Trigonal Ag2HfCl6 from first principles

The starting structure is a calculated one, made by putting other elements into a structure from the Materials Project or the Crystallography Open Database and relaxing it with the learned potential PET-OMat.

The geometry is from HSE06+D3 (VASP, 450 eV cutoff) under symmetry constraints. Single-point runs followed with the hybrid HISS+SOC (our DFT code). Values from r2SCAN+D3(BJ) (our DFT code) and the machine-learned potential SevenNet-l3i5+D3(BJ) follow a separate relaxation.

Computing times, on virtual CPUs of a shared AMD EPYC server
Method | k-points | One run
HSE06+D3 (VASP) | 3×3×3 | not given
r2SCAN+D3(BJ) (our DFT code) | 4×4×4 | 32 s on 1 CPU
r2SCAN+rVV10 (our DFT code) | 4×4×4 | 31 s on 1 CPU
mTASK (VASP) | 4×4×4 | not given
HISS+SOC (our DFT code) | 3×3×3 | 2.2 min on 4 CPUs
SevenNet-l3i5+D3(BJ) | n/a | under 1 s on 1 CPU
One run is the wall time to compute the 9-atom cell from scratch, at fixed geometry with those k-points, plus any analysis of its bands, orbitals and charges, which differs between methods. Semilocal runs correct the energies, forces and stresses of HSE06+D3 (VASP) for a coarse k-mesh, and a single run's time leaves them out.

HSE06+D3 (VASP): In tests on layered crystals, this functional mostly had a layer's own lattice within 1%, but put the layers 2 to 3% too far apart. HISS is a doubly range-separated hybrid on PBE, with exact exchange only at middle range. The HSE06+D3 k-mesh is coarse, which can put its gap about 0.05 eV off.

The crystal is trigonal (P-31m). Its primitive cell in POSCAR format:
Ag2HfCl6
1.0
6.7485 0 0
-3.3743 5.8444 0
0 0 6.0084
Cl Ag Hf
6 2 1
Direct
0.2959 0 0.2377
0.7041 0 0.7623
0 0.2959 0.2377
0 0.7041 0.7623
0.7041 0.7041 0.2377
0.2959 0.2959 0.7623
0.3333 0.6667 0
0.6667 0.3333 0
0 0 0

Hf has 6 Cl at 2.45 Å; Ag has 6 Cl at 2.78 Å.

Property | Method and value
Band gap (eV) | HSE06+D3 gives 4.06, r2SCAN+D3(BJ) gives 2.94, HISS+SOC gives 4.79
Formation energy (eV/atom) | r2SCAN+D3(BJ) gives −1.485, SevenNet-l3i5+D3(BJ) gives −1.311
Volume per atom (Å³) | HSE06+D3 gives 26.33, r2SCAN+D3(BJ) gives 25.28, SevenNet-l3i5+D3(BJ) gives 25.13
Bulk modulus (GPa) | SevenNet-l3i5+D3(BJ) gives 17
Shear modulus (GPa) | SevenNet-l3i5+D3(BJ) gives 4
Highest TO phonon at Γ (cm⁻¹) | SevenNet-l3i5+D3(BJ) gives 310

In HSE06+D3 the gap is indirect; the conduction edge is mainly Hf d and Ag s.

At 0 K, rVV10 in our DFT code finds a vibration that is very soft or unstable.